TiVMo2O6 (R3)

The starting structure is a calculated one from the Alexandria database (agm004947553).

VASP relaxed the cell in r2SCAN, with PBE PAW potentials (O, Ti_sv, V_sv, Mo_sv), a 520 eV cutoff, Gaussian smearing of 0.1 eV. That geometry also served for mBEEF (VASP).

Computing times, on virtual CPUs of a shared Intel Xeon server
Method | k-points | One run
r2SCAN (VASP) | 8×8×8 | not given
r2SCAN (GPAW) | 8×8×8 | 18 min on 8 CPUs
mBEEF (VASP) | 8×8×8 | not given
HSE06 (VASP) | 4×4×4 | not given
PBEsol+DMFT (w2dynamics) | 8×8×8 | not given
One run is the wall time to compute the 10-atom cell from scratch, at fixed geometry with those k-points, plus any analysis of its bands, orbitals and charges, which differs between methods. DMFT's k-points and times are for primitive cells, which can have fewer atoms, and one run covers its bands and all the iterations of its loop.

r2SCAN tends to overstate a metal's moments. r2SCAN often misses the gap of magnetic compounds like this one. mBEEF is a meta-GGA that was fitted to molecules, solids and adsorption together. The density of states is a broadened average over interpolated bands, and can be 20% or more from the value at the Fermi level itself. The spins were started parallel, and another order may lie lower.

Formation energy (eV/atom): r2SCAN gives −2.271
Spin moment per atom (μB): r2SCAN gives 0.31, mBEEF gives 0.44
Volume per atom (Å³): r2SCAN gives 10.49
Density of states at E_F (states/eV per atom): r2SCAN gives 0.31, mBEEF gives 0.53

It has no band gap in r2SCAN, and the states at the Fermi level are mainly Mo d and V d. In GPAW, r2SCAN converged to another spin state. With 10×10×10 k-points in place of 8×8×8, r2SCAN converged to another spin state. The machine-learned potential SevenNet-0 has no result, as it relaxes the parent to another structure. Dynamical mean-field theory (PBEsol+DMFT in w2dynamics; U = 3.7 eV and J = 0.53 eV on Mo d; U = 4.6 eV and J = 0.57 eV on Ti d; U = 5.8 eV and J = 0.64 eV on V d; a static U of 8 eV on O p) describes the paramagnet at 600 K. Such results depend on U and J, and some true Mott insulators stay metals. The paramagnet is a bad metal, in which d electrons of Mo scatter too strongly to form quasiparticles, so it has no mass enhancement. It has unscreened d moments of up to 1.5 μB.

The crystal is trigonal (R3). Its primitive cell in JSON:
{"lattice_angstrom": [[-5.0466, -1.4146, 2.4501], [-5.0466, 2.8292, 0.0], [-5.0466, -1.4146, -2.4501]], "species": ["O", "O", "O", "O", "O", "O", "Ti", "V", "Mo", "Mo"], "fractional": [[0.2652, 0.6138, 0.9229], [0.6138, 0.9229, 0.2652], [0.9229, 0.2652, 0.6138], [0.1062, 0.767, 0.425], [0.767, 0.425, 0.1062], [0.425, 0.1062, 0.767], [0.0096, 0.0096, 0.0096], [0.5114, 0.5114, 0.5114], [0.6894, 0.6894, 0.6894], [0.1885, 0.1885, 0.1885]]}